Crystal record: SrB2C2 (P4/mbm)

This crystal was built from LaB2C2 (P4/mbm) by replacing La by Sr.

Our DFT code relaxed the cell in r2SCAN, with our DFT code's soft PAW datasets, plane waves to 500 eV, Gaussian smearing of 0.1 eV. A copy was also relaxed with PBEsol (our DFT code), the machine-learned potential MACE-MPA-0 and MS-B86bl (VASP).

Computing times, on virtual CPUs of a shared AMD EPYC server
Method | k-points | One run
r2SCAN (our DFT code) | 6×6×8 | 28 s on 1 CPU
PBEsol (our DFT code) | 6×6×8 | 16 s on 1 CPU
SCAN (VASP) | 6×6×8 | not given
MS-B86bl (VASP) | 6×6×8 | not given
MACE-MPA-0 | n/a | under 1 s on 1 CPU
One run is the wall time to compute the 10-atom cell from scratch, at fixed geometry with those k-points, plus any analysis of its bands, orbitals and charges, which differs between methods.

The formation energy's elemental references include diamond-cubic C. MS-B86bl is a meta-GGA “made simple”, meant for molecules on metals.

data_SrB2C2
_symmetry_space_group_name_H-M 'P4/mbm'
_symmetry_Int_Tables_number 127
_cell_length_a 5.391
_cell_length_b 5.391
_cell_length_c 4.098
_cell_angle_alpha 90
_cell_angle_beta 90
_cell_angle_gamma 90
loop_
_atom_site_label
_atom_site_fract_x
_atom_site_fract_y
_atom_site_fract_z
B1 0.3603 0.1397 0.5
C1 0.1582 0.3418 0.5
Sr1 0 0 0

At 0 K, PBEsol finds no imaginary vibration at the zone centre.

Property | r2SCAN | PBEsol | MACE-MPA-0 | MS-B86bl
Formation energy (eV/atom) | −0.411 | −0.295 | −0.332 | −0.319
Volume per atom (Å³) | 11.91 | 11.66 | 11.63 | 12.20
Bulk modulus (GPa) | n/a | 134 | 139 | n/a
Shear modulus (GPa) | n/a | 94 | 81 | n/a
Debye temperature from elasticity (K) | n/a | 722 | 675 | n/a
Highest TO phonon at Γ (cm⁻¹) | n/a | 1261 | 1247 | n/a

It has no band gap in r2SCAN.